Relaxed structures: La2Cu2O5

In La2Cu2O5, a fraction x of the La atoms was replaced by Lu. Every composition used one cell of 9 atoms with 2 of these sites, and the atoms and the lattice relaxed.

La2Cu2O5 (C2/m), relaxed in PBEsol (GPAW):
{"group": "C2/m", "cell": {"a": 13.079, "b": 4.018, "c": 5.053, "beta": 110.6}, "sites": [["Cu", "4i", 0.0944, 0, 0.7884], ["La", "4i", 0.1187, 0.5, 0.3216], ["O", "2a", 0, 0, 0], ["O", "4i", 0.0874, 0.5, 0.7921], ["O", "4i", 0.1866, 0, 0.5765]]}

LaLuCu2O5 (Cm), relaxed in PBEsol (GPAW):
{"group": "Cm", "cell": {"a": 12.676, "b": 3.938, "c": 4.963, "beta": 112.21}, "sites": [["Cu", "2a", 0.1006, 0, 0.8003], ["Cu", "2a", 0.4065, 0.5, 0.2187], ["La", "2a", 0.3792, 0, 0.6779], ["Lu", "2a", 0.1184, 0.5, 0.3152], ["O", "2a", 0.099, 0.5, 0.8267], ["O", "2a", 0.1737, 0, 0.536], ["O", "2a", 0.302, 0.5, 0.4084], ["O", "2a", 0.4226, 0, 0.2234], ["O", "2a", 0.498, 0.5, 0.9932]]}

Lu2Cu2O5 (C2/m), unstable to distortion according to a learned potential, relaxed in PBEsol (GPAW):
{"group": "C2/m", "cell": {"a": 12.04, "b": 3.867, "c": 4.764, "beta": 110.33}, "sites": [["Cu", "4i", 0.1041, 0, 0.3998], ["Lu", "4i", 0.1189, 0.5, 0.9007], ["O", "2a", 0, 0, 0], ["O", "4i", 0.0904, 0.5, 0.3724], ["O", "4i", 0.1923, 0, 0.8121]]}
